Relaxed structures: K3LiIrO4

One point defect at a time was put into K3LiIrO4: Li vacancy; K vacancy (9-fold site); K vacancy (4-fold site). The perfect cell has 36 atoms. Its lattice was held, and the atoms relaxed.

K3LiIrO4 (C2/c), spin-polarized, relaxed in r2SCAN:
{"group": "C2/c", "cell": {"a": 10.673, "b": 9.656, "c": 5.879, "beta": 104.26}, "sites": [["Ir", "4d", 0.25, 0.25, 0.5], ["K", "4e", 0, 0.0953, 0.75], ["K", "8f", 0.1545, 0.4109, 0.9751], ["Li", "4e", 0, 0.231, 0.25], ["O", "8f", 0.0886, 0.3237, 0.5297], ["O", "8f", 0.1574, 0.1384, 0.2432]]}

K3LiIrO4 (C2/c), spin-polarized, relaxed in PBEsol:
{"group": "C2/c", "cell": {"a": 10.63, "b": 9.618, "c": 5.867, "beta": 104.1}, "sites": [["Ir", "4d", 0.25, 0.25, 0.5], ["K", "4e", 0, 0.0954, 0.75], ["K", "8f", 0.1549, 0.4112, 0.9739], ["Li", "4e", 0, 0.2316, 0.25], ["O", "8f", 0.0883, 0.3238, 0.5314], ["O", "8f", 0.1576, 0.1379, 0.2435]]}

K3LiIrO4 (C2/c), spin-polarized, relaxed in r2SCAN+D3(BJ)-ATM:
{"group": "C2/c", "cell": {"a": 10.634, "b": 9.595, "c": 5.838, "beta": 104.29}, "sites": [["Ir", "4d", 0.25, 0.25, 0.5], ["K", "4e", 0, 0.0955, 0.75], ["K", "8f", 0.1547, 0.4109, 0.9769], ["Li", "4e", 0, 0.2303, 0.25], ["O", "8f", 0.0881, 0.3239, 0.53], ["O", "8f", 0.1572, 0.1372, 0.2421]]}

A neutral Li vacancy in K3LiIrO4 (C2/c), 36-atom cell, spin-polarized, relaxed in r2SCAN:
{"group": "C2", "cell": {"a": 13.796, "b": 9.656, "c": 10.673, "beta": 124.31}, "sites": [["Ir", "4c", 0.1248, 0.6267, 0.3767], ["Ir", "4c", 0.1257, 0.1252, 0.8764], ["K", "2a", 0, 0.4669, 0], ["K", "2b", 0, 0.9607, 0.5], ["K", "4c", 0.112, 0.2838, 0.4578], ["K", "4c", 0.1139, 0.7866, 0.9629], ["K", "4c", 0.1327, 0.4703, 0.7807], ["K", "4c", 0.135, 0.964, 0.2917], ["K", "4c", 0.2418, 0.7772, 0.7437], ["Li", "2a", 0, 0.1445, 0], ["Li", "4c", 0.25, 0.6049, 0.2486], ["O", "4c", 0.001, 0.7398, 0.3345], ["O", "4c", 0.0044, 0.2348, 0.1622], ["O", "4c", 0.1107, 0.1984, 0.6998], ["O", "4c", 0.1116, 0.6966, 0.1998], ["O", "4c", 0.1409, 0.0525, 0.0534], ["O", "4c", 0.1457, 0.5519, 0.5497], ["O", "4c", 0.245, 0.5144, 0.0856], ["O", "4c", 0.2475, 0.0152, 0.5915]]}

A neutral Li vacancy in K3LiIrO4 (C2/c), 36-atom cell, spin-polarized, relaxed in PBEsol:
{"group": "C2", "cell": {"a": 13.781, "b": 9.618, "c": 10.63, "beta": 124.33}, "sites": [["Ir", "4c", 0.1252, 0.6265, 0.3766], ["Ir", "4c", 0.1256, 0.1254, 0.8765], ["K", "2a", 0, 0.4672, 0], ["K", "2b", 0, 0.9599, 0.5], ["K", "4c", 0.1114, 0.2838, 0.457], ["K", "4c", 0.1133, 0.7868, 0.9618], ["K", "4c", 0.1331, 0.4708, 0.7811], ["K", "4c", 0.1356, 0.9635, 0.2928], ["K", "4c", 0.2422, 0.7769, 0.7436], ["Li", "2a", 0, 0.1439, 0], ["Li", "4c", 0.2499, 0.1056, 0.7516], ["O", "4c", 0.0011, 0.7393, 0.3349], ["O", "4c", 0.0043, 0.2354, 0.1622], ["O", "4c", 0.1098, 0.1988, 0.6989], ["O", "4c", 0.1107, 0.6966, 0.1983], ["O", "4c", 0.1416, 0.0524, 0.0545], ["O", "4c", 0.147, 0.5519, 0.5512], ["O", "4c", 0.2451, 0.5142, 0.0853], ["O", "4c", 0.247, 0.0149, 0.5915]]}

A neutral Li vacancy in K3LiIrO4 (C2/c), 36-atom cell, spin-polarized, relaxed in r2SCAN+D3(BJ)-ATM:
{"group": "C2", "cell": {"a": 13.715, "b": 9.595, "c": 10.634, "beta": 124.42}, "sites": [["Ir", "4c", 0.1241, 0.6269, 0.3768], ["Ir", "4c", 0.1257, 0.1252, 0.8763], ["K", "2a", 0, 0.4672, 0], ["K", "2b", 0, 0.9613, 0.5], ["K", "4c", 0.113, 0.2839, 0.4585], ["K", "4c", 0.1146, 0.7865, 0.9634], ["K", "4c", 0.132, 0.4698, 0.7805], ["K", "4c", 0.1346, 0.9643, 0.2913], ["K", "4c", 0.2414, 0.7771, 0.7437], ["Li", "2a", 0, 0.1452, 0], ["Li", "4c", 0.2497, 0.6042, 0.2489], ["O", "4c", 0.0004, 0.7408, 0.6659], ["O", "4c", 0.0048, 0.236, 0.1625], ["O", "4c", 0.1105, 0.1982, 0.6989], ["O", "4c", 0.1112, 0.6971, 0.1996], ["O", "4c", 0.1411, 0.0524, 0.0539], ["O", "4c", 0.1448, 0.5516, 0.5501], ["O", "4c", 0.2443, 0.5132, 0.0855], ["O", "4c", 0.2476, 0.0141, 0.5911]]}

A neutral K vacancy (9-fold site) in K3LiIrO4 (C2/c), 36-atom cell, spin-polarized, relaxed in r2SCAN:
{"group": "C2", "cell": {"a": 13.796, "b": 9.656, "c": 10.673, "beta": 124.31}, "sites": [["Ir", "4c", 0.1211, 0.62, 0.3694], ["Ir", "4c", 0.1284, 0.1293, 0.8807], ["K", "2a", 0, 0.4651, 0], ["K", "4c", 0.107, 0.2724, 0.4585], ["K", "4c", 0.1133, 0.7873, 0.9629], ["K", "4c", 0.1346, 0.9648, 0.3005], ["K", "4c", 0.1399, 0.4701, 0.7911], ["K", "4c", 0.2256, 0.7933, 0.7289], ["Li", "2a", 0, 0.1447, 0], ["Li", "2b", 0, 0.6424, 0.5], ["Li", "4c", 0.2491, 0.1066, 0.7504], ["O", "4c", 0.0023, 0.2357, 0.1603], ["O", "4c", 0.0128, 0.7195, 0.6737], ["O", "4c", 0.1086, 0.6983, 0.1978], ["O", "4c", 0.1206, 0.2112, 0.7144], ["O", "4c", 0.1372, 0.5457, 0.5447], ["O", "4c", 0.1389, 0.0516, 0.0515], ["O", "4c", 0.2432, 0.52, 0.0828], ["O", "4c", 0.2491, 0.5128, 0.4055]]}

A neutral K vacancy (9-fold site) in K3LiIrO4 (C2/c), 36-atom cell, spin-polarized, relaxed in PBEsol:
{"group": "C2", "cell": {"a": 13.781, "b": 9.618, "c": 10.63, "beta": 124.33}, "sites": [["Ir", "4c", 0.1213, 0.6196, 0.3696], ["Ir", "4c", 0.1283, 0.1295, 0.8806], ["K", "2a", 0, 0.464, 0], ["K", "4c", 0.1061, 0.272, 0.4573], ["K", "4c", 0.1127, 0.7865, 0.9619], ["K", "4c", 0.1354, 0.9649, 0.3006], ["K", "4c", 0.1409, 0.4704, 0.7927], ["K", "4c", 0.2213, 0.7963, 0.7247], ["Li", "2a", 0, 0.1439, 0], ["Li", "2b", 0, 0.639, 0.5], ["Li", "4c", 0.2492, 0.1084, 0.7503], ["O", "4c", 0.0021, 0.2363, 0.1601], ["O", "4c", 0.0136, 0.7178, 0.6742], ["O", "4c", 0.1077, 0.6985, 0.1967], ["O", "4c", 0.12, 0.2123, 0.7136], ["O", "4c", 0.1383, 0.5445, 0.5459], ["O", "4c", 0.1391, 0.0502, 0.0515], ["O", "4c", 0.2433, 0.5199, 0.0834], ["O", "4c", 0.2493, 0.0142, 0.593]]}

A neutral K vacancy (9-fold site) in K3LiIrO4 (C2/c), 36-atom cell, spin-polarized, relaxed in r2SCAN+D3(BJ)-ATM:
{"group": "C2", "cell": {"a": 13.715, "b": 9.595, "c": 10.634, "beta": 124.42}, "sites": [["Ir", "4c", 0.1209, 0.6203, 0.3693], ["Ir", "4c", 0.1284, 0.1292, 0.8807], ["K", "2a", 0, 0.4661, 0], ["K", "4c", 0.1081, 0.2729, 0.4592], ["K", "4c", 0.1141, 0.7881, 0.9635], ["K", "4c", 0.1336, 0.9647, 0.3006], ["K", "4c", 0.1387, 0.4696, 0.7901], ["K", "4c", 0.2289, 0.7908, 0.7324], ["Li", "2a", 0, 0.1455, 0], ["Li", "2b", 0, 0.6458, 0.5], ["Li", "4c", 0.2487, 0.1047, 0.7499], ["O", "4c", 0.0029, 0.237, 0.1607], ["O", "4c", 0.0126, 0.7226, 0.6736], ["O", "4c", 0.109, 0.6987, 0.1974], ["O", "4c", 0.1198, 0.2101, 0.7128], ["O", "4c", 0.137, 0.5463, 0.5453], ["O", "4c", 0.1397, 0.0524, 0.0533], ["O", "4c", 0.2426, 0.5186, 0.0822], ["O", "4c", 0.2482, 0.51, 0.4047]]}

A neutral K vacancy (4-fold site) in K3LiIrO4 (C2/c), 36-atom cell, spin-polarized, relaxed in r2SCAN:
35
Lattice="3.8962 -4.828 5.6925 3.8962 4.828 5.6925 -6.7766 -4.828 5.7072" pbc="T T T"
K -0.395 -0.923 1.481
Ir 1.923 2.387 2.888
Li -1.063 -2.325 4.245
O 0.605 -1.43 4.217
O 2.931 -1.789 5.521
Ir 1.178 -2.453 5.718
K 2.337 0.79 5.836
K -3.201 -3.909 5.866
O -0.597 -3.106 5.928
K -2.064 -0.904 6.997
O -0.065 1.314 7.018
Li 3.558 -2.59 7.112
O 1.788 -3.467 7.21
O -5.494 -3.634 7.258
K 4.929 0.746 8.272
O -3.084 -3.122 8.43
O 2.283 1.605 8.352
Ir 0.552 2.388 8.476
O -1.169 -6.535 8.603
K -0.505 -4.019 8.586
O 4.06 -1.742 8.745
K 1.444 -0.907 8.655
K -3.784 -5.708 8.757
O 1.2 -6.174 9.869
O 6.459 -1.253 9.937
K 2.879 -3.927 9.95
Li -2.519 -2.138 9.977
O -0.815 -1.27 9.962
O 1.563 -1.682 11.182
K 4.13 -0.824 11.235
Ir -0.211 -2.333 11.426
O -1.975 -2.949 11.63
Li 2.146 -2.582 12.745
O 0.417 -3.33 12.916
K 1.474 -3.768 15.713

A neutral K vacancy (4-fold site) in K3LiIrO4 (C2/c), 36-atom cell, spin-polarized, relaxed in PBEsol:
35
Lattice="3.887 -4.8091 5.6894 3.887 4.8091 5.6894 -6.7428 -4.8091 5.6919" pbc="T T T"
K -0.388 -0.919 1.489
Ir 1.92 2.374 2.892
Li -1.053 -2.325 4.236
O 0.609 -1.423 4.211
O 2.933 -1.783 5.503
Ir 1.179 -2.442 5.712
K 2.328 0.785 5.84
K -3.183 -3.905 5.864
O -0.594 -3.092 5.931
K -2.071 -0.904 6.963
O -0.054 1.303 7.008
Li 3.554 -2.573 7.103
O -5.459 -3.624 7.246
O 1.787 -3.448 7.207
K 4.925 0.735 8.253
O 2.29 1.59 8.336
O -3.056 -3.114 8.411
Ir 0.562 2.378 8.462
O -1.159 -6.505 8.595
K -0.484 -4.011 8.578
K 1.433 -0.902 8.65
K -3.766 -5.688 8.743
O 4.051 -1.734 8.745
O 1.212 -6.14 9.849
K 2.887 -3.908 9.945
O 6.441 -1.244 9.93
Li -2.497 -2.131 9.965
O -0.802 -1.248 9.96
O 1.576 -1.678 11.158
K 4.131 -0.816 11.217
Ir -0.198 -2.319 11.413
O -1.964 -2.929 11.628
Li 2.154 -2.569 12.73
O 0.428 -3.325 12.896
K 1.491 -3.748 15.684

A neutral K vacancy (4-fold site) in K3LiIrO4 (C2/c), 36-atom cell, spin-polarized, relaxed in r2SCAN+D3(BJ)-ATM:
35
Lattice="3.883 -4.7976 5.6521 3.883 4.7976 5.6521 -6.7513 -4.7976 5.6651" pbc="T T T"
K -0.397 -0.92 1.461
Ir 1.917 2.375 2.864
Li -1.059 -2.303 4.217
O 0.603 -1.409 4.181
O 2.928 -1.772 5.479
Ir 1.177 -2.437 5.676
K -3.191 -3.879 5.812
K 2.326 0.787 5.784
O -0.597 -3.089 5.889
K -2.042 -0.898 6.956
O -0.067 1.295 6.967
Li 3.547 -2.577 7.06
O -5.473 -3.616 7.194
O 1.788 -3.458 7.162
K 4.909 0.745 8.223
O 2.28 1.598 8.292
O -3.066 -3.102 8.362
Ir 0.548 2.373 8.421
K -0.503 -3.993 8.53
O -1.173 -6.494 8.551
K 1.443 -0.9 8.585
K -3.769 -5.669 8.684
O 4.041 -1.728 8.685
O 1.193 -6.128 9.812
K 2.866 -3.902 9.879
Li -2.508 -2.123 9.902
O -0.811 -1.257 9.882
O 6.439 -1.237 9.876
O 1.562 -1.665 11.104
K 4.118 -0.819 11.165
Ir -0.207 -2.323 11.342
O -1.967 -2.949 11.538
Li 2.139 -2.571 12.656
O 0.419 -3.321 12.829
K 1.469 -3.748 15.602
